Crystal record: La3RuZn2 (P4/mmm)

The starting structure is a calculated one from the Alexandria database (agm002384811).

Method
r2SCAN: meta-GGA DFT (our DFT code), gave the structure
HSE06: hybrid DFT (our DFT code), relaxed for itself
PBEsol: plane-wave DFT (our DFT code), relaxed for itself
MACE-MPA-0: machine-learned potential, relaxed for itself

Computing times, on virtual CPUs of a shared AMD EPYC server
Method | k-points | One run
r2SCAN (our DFT code) | 10×10×3 | 40 s on 1 CPU
PBEsol (our DFT code) | 10×10×3 | 28 s on 1 CPU
LAK (VASP) | 10×10×3 | not given
OFR2 (VASP) | 10×10×3 | not given
HSE06 (our DFT code) | 8×8×3 | 34 s on 4 CPUs
HISS (our DFT code) | 8×8×3 | 36 s on 4 CPUs
MACE-MPA-0 | n/a | under 1 s on 1 CPU
PBEsol+DMFT (w2dynamics) | 10×10×4 | not given
One run is the wall time to compute the 6-atom cell from scratch, at fixed geometry with those k-points, plus any analysis of its bands, orbitals and charges, which differs between methods. DMFT's k-points and times are for primitive cells, which can have fewer atoms, and one run covers its bands and all the iterations of its loop.

HSE06 tends to make a metal's bands too wide and its moments too large, so a GGA is often nearer to measurement. The density of states is a broadened average over interpolated bands, and can be 20% or more from the value at the Fermi level itself.

Properties
Property | r2SCAN | HSE06 | PBEsol | MACE-MPA-0
Formation energy (eV/atom) | −0.254 | −0.277 | −0.187 | −0.265
Volume per atom (Å³) | 25.19 | 25.53 | 24.01 | 25.19
Bulk modulus (GPa) | n/a | 55 | 62 | n/a
Density of states at E_F (states/eV per atom) | 0.99 | 0.89 | 1.09 | n/a
Shear modulus (GPa) | n/a | n/a | 15 | n/a
Debye temperature from elasticity (K) | n/a | n/a | 163 | n/a
Highest phonon at Γ (cm⁻¹) | 129 | 138 | 133 | 108

It has no band gap in r2SCAN. It has none in HSE06 or HISS either. PBEsol in the program GPAW has no result, as it didn't converge within the allowed steps. Dynamical mean-field theory (PBEsol+DMFT in w2dynamics; U = 4.7 eV and J = 0.62 eV on Ru d; no 4f states) describes the paramagnet at 600 K. Such results depend on U and J. The paramagnet is a Fermi liquid. It has a mass enhancement of 1.1 and no large unscreened d moment.

Stability
At 0 K, r2SCAN finds no imaginary vibration at the zone centre, though MACE-MPA-0 finds it unstable against strain.

Structure
data_La3RuZn2
_symmetry_space_group_name_H-M 'P4/mmm'
_symmetry_Int_Tables_number 123
_cell_length_a 3.634
_cell_length_b 3.634
_cell_length_c 11.447
_cell_angle_alpha 90
_cell_angle_beta 90
_cell_angle_gamma 90
loop_
_atom_site_label
_atom_site_fract_x
_atom_site_fract_y
_atom_site_fract_z
Zn1 0.5 0.5 0.1661
Ru1 0.5 0.5 0.5
La1 0 0 0
La2 0 0 0.3494